Computed properties of LaScF6 (Fm-3m)

This crystal was derived from LaInF6 (Fm-3m) by replacing In by Sc.

Method
We optimised the atoms and lattice with plane-wave r2SCAN in our DFT code, keeping the symmetry. We then ran the hybrid HSE06 (our DFT code) on the result. For comparison we relaxed it with PBEsol (VASP) and the machine-learned potential PET-MAD-S 1.6.

Computing times, on virtual CPUs of a shared AMD EPYC server
Method | k-points | One run
r2SCAN (our DFT code) | 5×5×5 | 20 s on 1 CPU
PBEsol (VASP) | 5×5×5 | not given
HISS (our DFT code) | 3×3×3 | 38 s on 1 CPU
HSE06 (our DFT code) | 3×3×3 | 32 s on 1 CPU
PET-MAD-S 1.6 | n/a | 1.5 s on 1 CPU
One run is the wall time to compute the 8-atom cell from scratch, at fixed geometry with those k-points, plus any analysis of its bands, orbitals and charges, which differs between methods.

Structure
The crystal is cubic (Fm-3m). Its primitive cell in extended XYZ format, in Å:
8
Lattice="-3.0792 -3.0792 4.3546 -3.0792 3.0792 4.3546 -6.1583 0 0" pbc="T T T"
F -4.731 -1.428 4.355
F -7.586 1.428 4.355
F -4.731 1.428 4.355
F -7.586 -1.428 4.355
F -6.158 0 2.336
F -6.158 0 6.373
Sc -6.158 0 4.355
La 0 0 0

La has 6 F at 2.34 Å; Sc has 6 F at 2.02 Å.

Properties
Property | r2SCAN | HSE06 | PBEsol | PET-MAD-S 1.6
Band gap (eV) | 7.58 | 9.30 | 6.93 | n/a
Formation energy (eV/atom) | −4.290 | n/a | −4.021 | −4.311
Volume per atom (Å³) | 20.64 | n/a | 20.32 | 20.57
Mean static permittivity | 7.2 | n/a | 7.6 | n/a
Bulk modulus (GPa) | n/a | n/a | n/a | 76
Mean electronic permittivity | 2.00 | n/a | 2.12 | n/a

In r2SCAN the valence edge is mainly F p; the conduction edge is mainly La f. TASK in the program VASP has no result, as it failed a test of convergence.

Stability
At 0 K, r2SCAN finds no imaginary vibration at the zone centre, though PET-MAD-S 1.6 finds it unstable, with imaginary vibration at the zone centre (down to 64i cm⁻¹).